Computed properties of Na2PbTiO4 (I-4m2)

Na2PbTiO4 was derived from Li2PbHfO4 (I-4m2; itself made from LiScO2 by substitution) by replacing Hf by Ti, then replacing Li by Na.

Method
The geometry is from PBE (VASP, 520 eV cutoff) under symmetry constraints. Values from the machine-learned potential MACE-MPA-0 follow a separate relaxation.

Computing times, on virtual CPUs of a shared server
Method | k-points | One run
PBE (VASP) | 9×9×9 | 2.2 min on 2 CPUs
MACE-MPA-0 | n/a | under 1 s on 1 CPU
One run is the wall time to compute the 8-atom cell from scratch, at fixed geometry with those k-points, plus any analysis of its bands, orbitals and charges, which differs between methods.

A machine-learned potential finds that this structure, once disturbed, distorts and gains at least 178 meV per atom. Spin-orbit coupling is left out of the properties listed below, though the crystal holds Pb. In PBE, the valence edge lies off the points of symmetry and was only roughly located, which at times puts the hole mass 10% or more off.

Properties
Property | Method and value
Band gap (eV) | PBE gives 0.72
Formation energy (eV/atom) | PBE gives −1.855, MACE-MPA-0 gives −1.973
Volume per atom (Å³) | PBE gives 13.64, MACE-MPA-0 gives 13.83
Harmonic-mean hole mass (m_e) | PBE gives 0.85

In PBE the gap is indirect; the valence edge is mainly O p and Pb s; the conduction edge is mainly Ti d.

Stability
At 0 K, MACE-MPA-0 finds it unstable, with imaginary vibration at the zone centre (down to 401i cm⁻¹).

Structure
The crystal is tetragonal (I-4m2). Its primitive cell in JSON:
{"lattice_angstrom": [[0.0, -4.4742, 0.0], [-4.4742, 0.0, 0.0], [2.2371, -2.2371, -5.4505]], "species": ["Na", "Na", "O", "O", "O", "O", "Ti", "Pb"], "fractional": [[0.0, 0.0, 0.0], [0.75, 0.75, 0.5], [0.2547, 0.7453, 0.4906], [0.0757, 0.4243, 0.8486], [0.7453, 0.2547, 0.5094], [0.4243, 0.0757, 0.1514], [0.25, 0.25, 0.5], [0.5, 0.5, 0.0]]}

Na has 4 O at 2.24 to 2.38 Å; Ti has 6 O at 1.90 to 2.24 Å; Pb has 6 O at 2.38 to 2.67 Å.